Relaxed structures: ScPdAuCu

In ScPdAuCu, one Pd atom in 8 was replaced by Ni or Ag. All runs used one cell of 32 atoms, in which the atoms and the lattice relaxed.

ScPdAuCu (I-4m2), relaxed in r2SCAN:
{"group": "I-4m2", "cell": {"a": 3.972, "c": 7.978}, "sites": [["Au", "2d", 0, 0.5, 0.75], ["Cu", "2b", 0, 0, 0.5], ["Pd", "2c", 0, 0.5, 0.25], ["Sc", "2a", 0, 0, 0]]}

ScPdAuCu (I-4m2), relaxed in PBEsol:
{"group": "I-4m2", "cell": {"a": 3.936, "c": 7.939}, "sites": [["Au", "2d", 0, 0.5, 0.75], ["Cu", "2b", 0, 0, 0.5], ["Pd", "2c", 0, 0.5, 0.25], ["Sc", "2a", 0, 0, 0]]}

ScPdAuCu (I-4m2), relaxed in HSE06:
{"group": "I-4m2", "cell": {"a": 3.986, "c": 8.003}, "sites": [["Au", "2d", 0, 0.5, 0.75], ["Cu", "2b", 0, 0, 0.5], ["Pd", "2c", 0, 0.5, 0.25], ["Sc", "2a", 0, 0, 0]]}

ScPdAuCu (I-4m2), relaxed in HISS:
{"group": "I-4m2", "cell": {"a": 3.988, "c": 7.979}, "sites": [["Au", "2d", 0, 0.5, 0.75], ["Cu", "2b", 0, 0, 0.5], ["Pd", "2c", 0, 0.5, 0.25], ["Sc", "2a", 0, 0, 0]]}

Ni substituting for Pd in ScPdAuCu (I-4m2), 1 in 8, relaxed in r2SCAN:
{"group": "P-4m2", "cell": {"a": 7.915, "c": 7.972}, "sites": [["Au", "1a", 0, 0, 0], ["Au", "1b", 0.5, 0.5, 0], ["Au", "2g", 0, 0.5, 0.9995], ["Au", "4i", 0.2545, 0.2545, 0.5], ["Cu", "4j", 0, 0.25, 0.2507], ["Cu", "4k", 0.2538, 0.5, 0.7463], ["Ni", "1c", 0.5, 0.5, 0.5], ["Pd", "1d", 0, 0, 0.5], ["Pd", "2g", 0, 0.5, 0.4988], ["Pd", "4h", 0.25, 0.25, 0], ["Sc", "4j", 0, 0.2504, 0.7489], ["Sc", "4k", 0.2521, 0.5, 0.2504]]}

Ni substituting for Pd in ScPdAuCu (I-4m2), 1 in 8, relaxed in PBEsol:
{"group": "P-4m2", "cell": {"a": 7.845, "c": 7.932}, "sites": [["Au", "1a", 0, 0, 0], ["Au", "1b", 0.5, 0.5, 0], ["Au", "2g", 0, 0.5, 0.9997], ["Au", "4i", 0.2543, 0.2543, 0.5], ["Cu", "4j", 0, 0.2501, 0.2506], ["Cu", "4k", 0.2532, 0.5, 0.7469], ["Ni", "1c", 0.5, 0.5, 0.5], ["Pd", "1d", 0, 0, 0.5], ["Pd", "2g", 0, 0.5, 0.4991], ["Pd", "4h", 0.25, 0.25, 0], ["Sc", "4j", 0, 0.2503, 0.749], ["Sc", "4k", 0.2521, 0.5, 0.2506]]}

Ni substituting for Pd in ScPdAuCu (I-4m2), 1 in 8, relaxed in HSE06:
{"group": "P-4m2", "cell": {"a": 7.945, "c": 7.994}, "sites": [["Au", "1a", 0, 0, 0], ["Au", "1b", 0.5, 0.5, 0], ["Au", "2g", 0, 0.5, 0.9998], ["Au", "4i", 0.2545, 0.2545, 0.5], ["Cu", "4j", 0, 0.25, 0.2508], ["Cu", "4k", 0.253, 0.5, 0.7471], ["Ni", "1c", 0.5, 0.5, 0.5], ["Pd", "1d", 0, 0, 0.5], ["Pd", "2g", 0, 0.5, 0.4989], ["Pd", "4h", 0.25, 0.25, 0], ["Sc", "4j", 0, 0.2504, 0.7489], ["Sc", "4k", 0.252, 0.5, 0.2505]]}

Ag substituting for Pd in ScPdAuCu (I-4m2), 1 in 8, relaxed in r2SCAN:
{"group": "P-4m2", "cell": {"a": 7.938, "c": 8.041}, "sites": [["Ag", "1c", 0.5, 0.5, 0.5], ["Au", "1a", 0, 0, 0], ["Au", "1b", 0.5, 0.5, 0], ["Au", "2g", 0, 0.5, 0.9958], ["Au", "4i", 0.2497, 0.2497, 0.5], ["Cu", "4j", 0, 0.2488, 0.2499], ["Cu", "4k", 0.2517, 0.5, 0.752], ["Pd", "1d", 0, 0, 0.5], ["Pd", "2g", 0, 0.5, 0.4996], ["Pd", "4h", 0.2492, 0.2492, 0], ["Sc", "4j", 0, 0.2502, 0.7494], ["Sc", "4k", 0.2445, 0.5, 0.2451]]}

Ag substituting for Pd in ScPdAuCu (I-4m2), 1 in 8, relaxed in PBEsol:
{"group": "P-4m2", "cell": {"a": 7.868, "c": 7.996}, "sites": [["Ag", "1c", 0.5, 0.5, 0.5], ["Au", "1a", 0, 0, 0], ["Au", "1b", 0.5, 0.5, 0], ["Au", "2g", 0, 0.5, 0.9963], ["Au", "4i", 0.2497, 0.2497, 0.5], ["Cu", "4j", 0, 0.249, 0.2498], ["Cu", "4k", 0.2513, 0.5, 0.7519], ["Pd", "1d", 0, 0, 0.5], ["Pd", "2g", 0, 0.5, 0.4997], ["Pd", "4h", 0.2494, 0.2494, 0], ["Sc", "4j", 0, 0.2501, 0.7496], ["Sc", "4k", 0.2448, 0.5, 0.2454]]}

Ag substituting for Pd in ScPdAuCu (I-4m2), 1 in 8, relaxed in HSE06:
{"group": "P-4m2", "cell": {"a": 7.963, "c": 8.076}, "sites": [["Ag", "1c", 0.5, 0.5, 0.5], ["Au", "1a", 0, 0, 0], ["Au", "1b", 0.5, 0.5, 0], ["Au", "2g", 0, 0.5, 0.9952], ["Au", "4i", 0.2497, 0.2497, 0.5], ["Cu", "4j", 0, 0.2486, 0.25], ["Cu", "4k", 0.2521, 0.5, 0.752], ["Pd", "1d", 0, 0, 0.5], ["Pd", "2g", 0, 0.5, 0.4995], ["Pd", "4h", 0.2491, 0.2491, 0], ["Sc", "4j", 0, 0.2504, 0.7494], ["Sc", "4k", 0.244, 0.5, 0.2442]]}

Ag substituting for Pd in ScPdAuCu (I-4m2), 1 in 8, relaxed in HISS:
{"group": "P-4m2", "cell": {"a": 7.963, "c": 8.059}, "sites": [["Ag", "1c", 0.5, 0.5, 0.5], ["Au", "1a", 0, 0, 0], ["Au", "1b", 0.5, 0.5, 0], ["Au", "2g", 0, 0.5, 0.9949], ["Au", "4i", 0.2498, 0.2498, 0.5], ["Cu", "4j", 0, 0.2486, 0.2501], ["Cu", "4k", 0.2523, 0.5, 0.7519], ["Pd", "1d", 0, 0, 0.5], ["Pd", "2g", 0, 0.5, 0.4995], ["Pd", "4h", 0.249, 0.249, 0], ["Sc", "4j", 0, 0.2505, 0.7493], ["Sc", "4k", 0.2438, 0.5, 0.2438]]}
